Monoclinic Ba3Pd3Zn3AlSi2 from first principles

This crystal was derived from BaPdZnGa (R3m) by replacing 66.7% of the Ga by Si in an ordered pattern, then replacing Ga by Al.

PBEsol: plane-wave DFT, gave the structure
HSE06: hybrid DFT, relaxed for itself
MACE-MPA-0: machine-learned potential, relaxed for itself
r2SCAN: meta-GGA DFT, relaxed for itself

Computing times, on virtual CPUs of a shared AMD EPYC server
Method | k-points | One run
PBEsol | 6×6×6 | 5 min on 1 CPU
r2SCAN | 6×6×6 | 3.5 min on 1 CPU
HSE06 | 6×6×6 | 84 s on 12 CPUs
MACE-MPA-0 | n/a | under 1 s on 1 CPU
One run is the wall time to compute the 12-atom cell from scratch, at fixed geometry with those k-points, plus any analysis of its bands, orbitals and charges, which differs between methods.

PBEsol: This metal's shear constants change too much with the k-mesh or smearing to give. HSE06 tends to make a metal's bands too wide and its moments too large, so a GGA is often nearer to measurement. The density of states is a broadened average over interpolated bands, and can be 20% or more from the value at the Fermi level itself.

The crystal is monoclinic, Cm (No. 8), with a = 7.515 Å, b = 13.016 Å, c = 6.215 Å, β = 113.8°. Its sites are Zn 4b (0.354, 0.1665, 0.564), 2a (0.856, 0, 0.568); Si 4b (0.146, 0.3334, 0.438); Al 2a (0.154, 0, 0.462); Pd 4b (0.476, 0.3307, 0.435), 2a (0.485, 0, 0.437); Ba 4b (0.167, 0.1700, 0.997), 2a (0.664, 0, 0.999).

Formation energy (eV/atom): PBEsol gives −0.500, HSE06 gives −0.561, MACE-MPA-0 gives −0.490, r2SCAN gives −0.528
Volume per atom (Å³): PBEsol gives 23.18, HSE06 gives 24.25, MACE-MPA-0 gives 24.44, r2SCAN gives 23.88
Bulk modulus (GPa): PBEsol gives 57, MACE-MPA-0 gives 43, r2SCAN gives 54
Density of states within 0.4 eV of E_F (states/eV per atom): PBEsol gives 0.57, HSE06 gives 0.41, r2SCAN gives 0.53
Highest phonon at Γ (cm⁻¹): PBEsol gives 329, MACE-MPA-0 gives 278, r2SCAN gives 325

It has no band gap in PBEsol. It has none in HSE06 either.

At 0 K, PBEsol finds no imaginary vibration at the zone centre.